Relaxed structures: TaMo6

In TaMo6, every Ta atom was replaced by Ti or Nb. Each began in the structure of TaMo6, and the atoms and the lattice relaxed within its symmetry.

TaMo6 (Fmmm), relaxed in HSEsol:
{"group": "Fmmm", "cell": {"a": 3.138, "b": 4.458, "c": 30.949}, "sites": [["Mo", "8i", 0, 0, 0.1441], ["Mo", "8i", 0, 0, 0.2855], ["Mo", "8i", 0, 0, 0.4261], ["Ta", "4a", 0, 0, 0]]}

TiMo6 (Fmmm), relaxed in r2SCAN:
{"group": "Fmmm", "cell": {"a": 3.15, "b": 4.483, "c": 31.083}, "sites": [["Mo", "8i", 0, 0, 0.1428], ["Mo", "8i", 0, 0, 0.2858], ["Mo", "8i", 0, 0, 0.428], ["Ti", "4a", 0, 0, 0]]}

TiMo6 (Fmmm), relaxed in HSE06:
{"group": "Fmmm", "cell": {"a": 3.132, "b": 4.476, "c": 30.892}, "sites": [["Mo", "8i", 0, 0, 0.1429], ["Mo", "8i", 0, 0, 0.2858], ["Mo", "8i", 0, 0, 0.4278], ["Ti", "4a", 0, 0, 0]]}

NbMo6 (Fmmm), relaxed in PBEsol:
{"group": "Fmmm", "cell": {"a": 3.146, "b": 4.45, "c": 31.202}, "sites": [["Mo", "8i", 0, 0, 0.144], ["Mo", "8i", 0, 0, 0.2855], ["Mo", "8i", 0, 0, 0.4262], ["Nb", "4a", 0, 0, 0]]}

NbMo6 (Fmmm), relaxed in HSE06:
{"group": "Fmmm", "cell": {"a": 3.152, "b": 4.464, "c": 31.245}, "sites": [["Mo", "8i", 0, 0, 0.1441], ["Mo", "8i", 0, 0, 0.2854], ["Mo", "8i", 0, 0, 0.4259], ["Nb", "4a", 0, 0, 0]]}

NbMo6 (Fmmm), relaxed in HSEsol:
{"group": "Fmmm", "cell": {"a": 3.134, "b": 4.435, "c": 31.064}, "sites": [["Mo", "8i", 0, 0, 0.1441], ["Mo", "8i", 0, 0, 0.2854], ["Mo", "8i", 0, 0, 0.4259], ["Nb", "4a", 0, 0, 0]]}
